Relaxed structures: Ag3In

A uniaxial stress strained Ag3In along [001]. Positive strain is tensile. The atoms and the rest of the lattice relaxed, so that the only stress is the imposed one.

Ag3In (I4/mmm), relaxed in r2SCAN (VASP):
{"group": "I4/mmm", "cell": {"a": 4.211, "c": 8.29}, "sites": [["Ag", "2a", 0, 0, 0], ["Ag", "4d", 0, 0.5, 0.25], ["In", "2b", 0, 0, 0.5]]}

Ag3In (I4/mmm), relaxed in mBEEF (VASP):
{"group": "I4/mmm", "cell": {"a": 4.206, "c": 8.301}, "sites": [["Ag", "2a", 0, 0, 0], ["Ag", "4d", 0, 0.5, 0.25], ["In", "2b", 0, 0, 0.5]]}

Ag3In (I4/mmm), relaxed in BLYP (SIESTA):
{"group": "I4/mmm", "cell": {"a": 4.362, "c": 8.707}, "sites": [["Ag", "2a", 0, 0, 0], ["Ag", "4d", 0, 0.5, 0.25], ["In", "2b", 0, 0, 0.5]]}

Ag3In (I4/mmm), -1.6% uniaxial strain along [001], relaxed in r2SCAN (VASP):
{"group": "I4/mmm", "cell": {"a": 4.241, "c": 8.157}, "sites": [["Ag", "2a", 0, 0, 0], ["Ag", "4d", 0, 0.5, 0.25], ["In", "2b", 0, 0, 0.5]]}

Ag3In (I4/mmm), -1.6% uniaxial strain along [001], relaxed in PBEsol (VASP):
{"group": "I4/mmm", "cell": {"a": 4.181, "c": 8.095}, "sites": [["Ag", "2a", 0, 0, 0], ["Ag", "4d", 0, 0.5, 0.25], ["In", "2b", 0, 0, 0.5]]}

Ag3In (I4/mmm), -1.6% uniaxial strain along [001], relaxed in mBEEF (VASP):
{"group": "I4/mmm", "cell": {"a": 4.236, "c": 8.169}, "sites": [["Ag", "2a", 0, 0, 0], ["Ag", "4d", 0, 0.5, 0.25], ["In", "2b", 0, 0, 0.5]]}

Ag3In (I4/mmm), -1.6% uniaxial strain along [001], relaxed in BLYP (SIESTA):
{"group": "I4/mmm", "cell": {"a": 4.391, "c": 8.567}, "sites": [["Ag", "2a", 0, 0, 0], ["Ag", "4d", 0, 0.5, 0.25], ["In", "2b", 0, 0, 0.5]]}

Ag3In (I4/mmm), -0.8% uniaxial strain along [001], relaxed in r2SCAN (VASP):
{"group": "I4/mmm", "cell": {"a": 4.225, "c": 8.223}, "sites": [["Ag", "2a", 0, 0, 0], ["Ag", "4d", 0, 0.5, 0.25], ["In", "2b", 0, 0, 0.5]]}

Ag3In (I4/mmm), -0.8% uniaxial strain along [001], relaxed in PBEsol (VASP):
{"group": "I4/mmm", "cell": {"a": 4.166, "c": 8.161}, "sites": [["Ag", "2a", 0, 0, 0], ["Ag", "4d", 0, 0.5, 0.25], ["In", "2b", 0, 0, 0.5]]}

Ag3In (I4/mmm), -0.8% uniaxial strain along [001], relaxed in mBEEF (VASP):
{"group": "I4/mmm", "cell": {"a": 4.221, "c": 8.235}, "sites": [["Ag", "2a", 0, 0, 0], ["Ag", "4d", 0, 0.5, 0.25], ["In", "2b", 0, 0, 0.5]]}

Ag3In (I4/mmm), -0.8% uniaxial strain along [001], relaxed in BLYP (SIESTA):
{"group": "I4/mmm", "cell": {"a": 4.376, "c": 8.637}, "sites": [["Ag", "2a", 0, 0, 0], ["Ag", "4d", 0, 0.5, 0.25], ["In", "2b", 0, 0, 0.5]]}

Ag3In (I4/mmm), +0.8% uniaxial strain along [001], relaxed in r2SCAN (VASP):
{"group": "I4/mmm", "cell": {"a": 4.196, "c": 8.356}, "sites": [["Ag", "2a", 0, 0, 0], ["Ag", "4d", 0, 0.5, 0.25], ["In", "2b", 0, 0, 0.5]]}

Ag3In (I4/mmm), +0.8% uniaxial strain along [001], relaxed in PBEsol (VASP):
{"group": "I4/mmm", "cell": {"a": 4.137, "c": 8.293}, "sites": [["Ag", "2a", 0, 0, 0], ["Ag", "4d", 0, 0.5, 0.25], ["In", "2b", 0, 0, 0.5]]}

Ag3In (I4/mmm), +0.8% uniaxial strain along [001], relaxed in mBEEF (VASP):
{"group": "I4/mmm", "cell": {"a": 4.191, "c": 8.368}, "sites": [["Ag", "2a", 0, 0, 0], ["Ag", "4d", 0, 0.5, 0.25], ["In", "2b", 0, 0, 0.5]]}

Ag3In (I4/mmm), +0.8% uniaxial strain along [001], relaxed in BLYP (SIESTA):
{"group": "I4/mmm", "cell": {"a": 4.346, "c": 8.776}, "sites": [["Ag", "2a", 0, 0, 0], ["Ag", "4d", 0, 0.5, 0.25], ["In", "2b", 0, 0, 0.5]]}

Ag3In (I4/mmm), +1.6% uniaxial strain along [001], relaxed in r2SCAN (VASP):
{"group": "I4/mmm", "cell": {"a": 4.181, "c": 8.422}, "sites": [["Ag", "2a", 0, 0, 0], ["Ag", "4d", 0, 0.5, 0.25], ["In", "2b", 0, 0, 0.5]]}

Ag3In (I4/mmm), +1.6% uniaxial strain along [001], relaxed in PBEsol (VASP):
{"group": "I4/mmm", "cell": {"a": 4.122, "c": 8.359}, "sites": [["Ag", "2a", 0, 0, 0], ["Ag", "4d", 0, 0.5, 0.25], ["In", "2b", 0, 0, 0.5]]}

Ag3In (I4/mmm), +1.6% uniaxial strain along [001], relaxed in mBEEF (VASP):
{"group": "I4/mmm", "cell": {"a": 4.177, "c": 8.434}, "sites": [["Ag", "2a", 0, 0, 0], ["Ag", "4d", 0, 0.5, 0.25], ["In", "2b", 0, 0, 0.5]]}

Ag3In (I4/mmm), +1.6% uniaxial strain along [001], relaxed in BLYP (SIESTA):
{"group": "I4/mmm", "cell": {"a": 4.329, "c": 8.846}, "sites": [["Ag", "2a", 0, 0, 0], ["Ag", "4d", 0, 0.5, 0.25], ["In", "2b", 0, 0, 0.5]]}

Ag3In (I4/mmm), +1.6% uniaxial strain along [001], other dimensions held, relaxed in r2SCAN (VASP):
{"group": "I4/mmm", "cell": {"a": 4.211, "c": 8.422}, "sites": [["Ag", "2a", 0, 0, 0], ["Ag", "4d", 0, 0.5, 0.25], ["In", "2b", 0, 0, 0.5]]}

Ag3In (I4/mmm), +1.6% uniaxial strain along [001], other dimensions held, relaxed in PBEsol (VASP):
{"group": "I4/mmm", "cell": {"a": 4.152, "c": 8.359}, "sites": [["Ag", "2a", 0, 0, 0], ["Ag", "4d", 0, 0.5, 0.25], ["In", "2b", 0, 0, 0.5]]}

Ag3In (I4/mmm), +1.6% uniaxial strain along [001], other dimensions held, relaxed in mBEEF (VASP):
{"group": "I4/mmm", "cell": {"a": 4.206, "c": 8.434}, "sites": [["Ag", "2a", 0, 0, 0], ["Ag", "4d", 0, 0.5, 0.25], ["In", "2b", 0, 0, 0.5]]}

Ag3In (I4/mmm), +1.6% uniaxial strain along [001], other dimensions held, relaxed in BLYP (SIESTA):
{"group": "I4/mmm", "cell": {"a": 4.362, "c": 8.846}, "sites": [["Ag", "2a", 0, 0, 0], ["Ag", "4d", 0, 0.5, 0.25], ["In", "2b", 0, 0, 0.5]]}
